Relaxed structures: Si7C

Biaxial strain was applied to Si7C in the (001) plane. Positive strain is tensile. Indices refer to the conventional cell of the ordered crystal (C2/m). On the cubic axes of the simpler crystal in which C and Si aren't told apart, (001) is of the type {533}. The atoms and the rest of the lattice relaxed, so that the only stress is the imposed one.

Si7C (C2/m), relaxed in r2SCAN:
{"group": "C2/m", "cell": {"a": 24.017, "b": 3.646, "c": 6.365, "beta": 95.2}, "sites": [["C", "4i", 0.145, 0.5, 0.034], ["Si", "4i", 0.0125, 0.5, 0.6796], ["Si", "4i", 0.0238, 0, 0.1633], ["Si", "4i", 0.1116, 0.5, 0.7399], ["Si", "4i", 0.1209, 0, 0.1676], ["Si", "4i", 0.1413, 0, 0.5495], ["Si", "4i", 0.2265, 0.5, 0.0641], ["Si", "4i", 0.2374, 0, 0.5913]]}

Si7C (C2/m), +0.75% biaxial strain in the (001) plane, relaxed in r2SCAN:
{"group": "C2/m", "cell": {"a": 24.197, "b": 3.674, "c": 6.344, "beta": 95.19}, "sites": [["C", "4i", 0.1452, 0.5, 0.0344], ["Si", "4i", 0.0126, 0.5, 0.6804], ["Si", "4i", 0.0238, 0, 0.1638], ["Si", "4i", 0.1116, 0.5, 0.7399], ["Si", "4i", 0.1208, 0, 0.1682], ["Si", "4i", 0.1415, 0, 0.5508], ["Si", "4i", 0.2265, 0.5, 0.0637], ["Si", "4i", 0.2373, 0, 0.5905]]}

Si7C (C2/m), +0.75% biaxial strain in the (001) plane, relaxed in PBEsol:
{"group": "C2/m", "cell": {"a": 24.142, "b": 3.656, "c": 6.315, "beta": 95.06}, "sites": [["C", "4i", 0.1451, 0.5, 0.0336], ["Si", "4i", 0.0122, 0.5, 0.681], ["Si", "4i", 0.0248, 0, 0.1625], ["Si", "4i", 0.1112, 0.5, 0.7401], ["Si", "4i", 0.1218, 0, 0.1643], ["Si", "4i", 0.1411, 0, 0.5483], ["Si", "4i", 0.2259, 0.5, 0.0617], ["Si", "4i", 0.2371, 0, 0.5923]]}

Si7C (C2/m), +1.5% biaxial strain in the (001) plane, relaxed in r2SCAN:
{"group": "C2/m", "cell": {"a": 24.377, "b": 3.701, "c": 6.322, "beta": 95.16}, "sites": [["C", "4i", 0.1454, 0.5, 0.0348], ["Si", "4i", 0.0127, 0.5, 0.6811], ["Si", "4i", 0.0238, 0, 0.1644], ["Si", "4i", 0.1117, 0.5, 0.7397], ["Si", "4i", 0.1207, 0, 0.1688], ["Si", "4i", 0.1417, 0, 0.552], ["Si", "4i", 0.2265, 0.5, 0.0632], ["Si", "4i", 0.2372, 0, 0.5897]]}

Si7C (C2/m), +1.5% biaxial strain in the (001) plane, relaxed in PBEsol:
{"group": "C2/m", "cell": {"a": 24.322, "b": 3.683, "c": 6.289, "beta": 95.03}, "sites": [["C", "4i", 0.1453, 0.5, 0.0343], ["Si", "4i", 0.0123, 0.5, 0.6819], ["Si", "4i", 0.0248, 0, 0.1631], ["Si", "4i", 0.1112, 0.5, 0.7402], ["Si", "4i", 0.1217, 0, 0.1649], ["Si", "4i", 0.1413, 0, 0.5498], ["Si", "4i", 0.2259, 0.5, 0.0611], ["Si", "4i", 0.237, 0, 0.5914]]}

Si7C (C2/m), +2.25% biaxial strain in the (001) plane, relaxed in r2SCAN:
{"group": "C2/m", "cell": {"a": 24.557, "b": 3.728, "c": 6.301, "beta": 95.15}, "sites": [["C", "4i", 0.1456, 0.5, 0.0351], ["Si", "4i", 0.0128, 0.5, 0.6817], ["Si", "4i", 0.0238, 0, 0.165], ["Si", "4i", 0.1118, 0.5, 0.7396], ["Si", "4i", 0.1206, 0, 0.1694], ["Si", "4i", 0.1419, 0, 0.5531], ["Si", "4i", 0.2265, 0.5, 0.0627], ["Si", "4i", 0.2371, 0, 0.589]]}

Si7C (C2/m), +2.25% biaxial strain in the (001) plane, relaxed in PBEsol:
{"group": "C2/m", "cell": {"a": 24.501, "b": 3.71, "c": 6.263, "beta": 95.0}, "sites": [["C", "4i", 0.1455, 0.5, 0.0349], ["Si", "4i", 0.0124, 0.5, 0.6828], ["Si", "4i", 0.0249, 0, 0.1638], ["Si", "4i", 0.1113, 0.5, 0.7402], ["Si", "4i", 0.1216, 0, 0.1654], ["Si", "4i", 0.1415, 0, 0.5512], ["Si", "4i", 0.2259, 0.5, 0.0605], ["Si", "4i", 0.2369, 0, 0.5905]]}

Si7C (C2/m), +2.25% biaxial strain in the (001) plane, other dimensions held, relaxed in r2SCAN:
{"group": "C2/m", "cell": {"a": 24.557, "b": 3.728, "c": 6.366, "beta": 95.31}, "sites": [["C", "4i", 0.1455, 0.5, 0.0348], ["Si", "4i", 0.0129, 0.5, 0.681], ["Si", "4i", 0.0234, 0, 0.1648], ["Si", "4i", 0.112, 0.5, 0.74], ["Si", "4i", 0.1204, 0, 0.17], ["Si", "4i", 0.142, 0, 0.5532], ["Si", "4i", 0.2267, 0.5, 0.0637], ["Si", "4i", 0.2373, 0, 0.5893]]}

Si7C (C2/m), +2.25% biaxial strain in the (001) plane, other dimensions held, relaxed in PBEsol:
{"group": "C2/m", "cell": {"a": 24.501, "b": 3.71, "c": 6.344, "beta": 95.21}, "sites": [["C", "4i", 0.1455, 0.5, 0.0346], ["Si", "4i", 0.0125, 0.5, 0.6816], ["Si", "4i", 0.0244, 0, 0.1636], ["Si", "4i", 0.1115, 0.5, 0.7407], ["Si", "4i", 0.1214, 0, 0.1664], ["Si", "4i", 0.1416, 0, 0.5513], ["Si", "4i", 0.2261, 0.5, 0.0619], ["Si", "4i", 0.2371, 0, 0.5908]]}
